Relaxed structures: KBi2

The amount of Sr in strained KBi2 was varied, by putting it in place of one K atom in cells of 48, 24 and 12 atoms. In each cell the atoms and the lattice normal to the strained plane relaxed.

KBi2 (I41/amd), under +3.6% of biaxial strain in the (001) plane, relaxed in PBEsol (our DFT code) (doubtful: the k-mesh, or the interpolation on it, may be too coarse):
{"group": "I4_1/amd", "origin": 2, "cell": {"a": 6.922, "c": 9.001}, "sites": [["Bi", "8d", 0, 0, 0.5], ["K", "4a", 0, 0.25, 0.875]]}

KBi2 (I41/amd), under +3.6% of biaxial strain in the (001) plane, relaxed in PBEsol+D3(BJ) (GPAW) (doubtful: the k-mesh, or the interpolation on it, may be too coarse):
{"group": "I4_1/amd", "origin": 2, "cell": {"a": 6.922, "c": 8.668}, "sites": [["Bi", "8d", 0, 0, 0.5], ["K", "4a", 0, 0.25, 0.875]]}

Sr substituting for K in KBi2 (I41/amd), under +3.6% of biaxial strain in the (001) plane, 6.25% Sr, relaxed in PBEsol (our DFT code) (doubtful: the k-mesh, or the interpolation on it, may be too coarse):
{"group": "I-4m2", "cell": {"a": 13.844, "c": 18.131}, "sites": [["Bi", "8i", 0, 0.1223, 0.1851], ["Bi", "8i", 0, 0.1258, 0.688], ["Bi", "8i", 0, 0.3752, 0.6872], ["Bi", "8i", 0, 0.3754, 0.1875], ["Bi", "16j", 0.1239, 0.2479, 0.0616], ["Bi", "16j", 0.125, 0.2504, 0.5626], ["K", "2b", 0, 0, 0.5], ["K", "4f", 0, 0.5, 0.0005], ["K", "8h", 0.2499, 0.2501, 0.25], ["K", "8i", 0, 0.249, 0.3743], ["K", "8i", 0, 0.255, 0.8734], ["Sr", "2a", 0, 0, 0]]}

Sr substituting for K in KBi2 (I41/amd), under +3.6% of biaxial strain in the (001) plane, 12.5% Sr, relaxed in PBEsol (our DFT code) (doubtful: the k-mesh, or the interpolation on it, may be too coarse):
{"group": "I-42m", "cell": {"a": 9.789, "c": 18.009}, "sites": [["Bi", "8i", 0.1215, 0.1215, 0.184], ["Bi", "8i", 0.1249, 0.1249, 0.6877], ["Bi", "16j", 0.124, 0.3711, 0.0613], ["K", "2b", 0, 0, 0.5], ["K", "4d", 0, 0.5, 0.25], ["K", "8i", 0.2441, 0.2441, 0.3723], ["Sr", "2a", 0, 0, 0]]}

Sr substituting for K in KBi2 (I41/amd), under +3.6% of biaxial strain in the (001) plane, 25% Sr, relaxed in PBEsol (our DFT code) (doubtful: the k-mesh, or the interpolation on it, may be too coarse):
{"group": "P-4m2", "cell": {"a": 6.922, "c": 8.833}, "sites": [["Bi", "4j", 0, 0.2427, 0.3663], ["Bi", "4k", 0.2463, 0.5, 0.121], ["K", "1c", 0.5, 0.5, 0.5], ["K", "2g", 0, 0.5, 0.7385], ["Sr", "1a", 0, 0, 0]]}

Sr substituting for K in KBi2 (I41/amd), under +3.6% of biaxial strain in the (001) plane, 25% Sr, relaxed in PBEsol+D3(BJ) (GPAW) (doubtful: the k-mesh, or the interpolation on it, may be too coarse):
{"group": "P-4m2", "cell": {"a": 6.922, "c": 8.525}, "sites": [["Bi", "4j", 0, 0.2441, 0.3679], ["Bi", "4k", 0.2464, 0.5, 0.121], ["K", "1c", 0.5, 0.5, 0.5], ["K", "2g", 0, 0.5, 0.7391], ["Sr", "1a", 0, 0, 0]]}

Sr substituting for K in KBi2 (I41/amd), under +3.6% of biaxial strain in the (001) plane, 25% Sr, relaxed in LAK (VASP) (doubtful: the k-mesh, or the interpolation on it, may be too coarse):
{"group": "P-4m2", "cell": {"a": 6.922, "c": 9.519}, "sites": [["Bi", "4j", 0, 0.2411, 0.3644], ["Bi", "4k", 0.2495, 0.5, 0.1242], ["K", "1c", 0.5, 0.5, 0.5], ["K", "2g", 0, 0.5, 0.7415], ["Sr", "1a", 0, 0, 0]]}
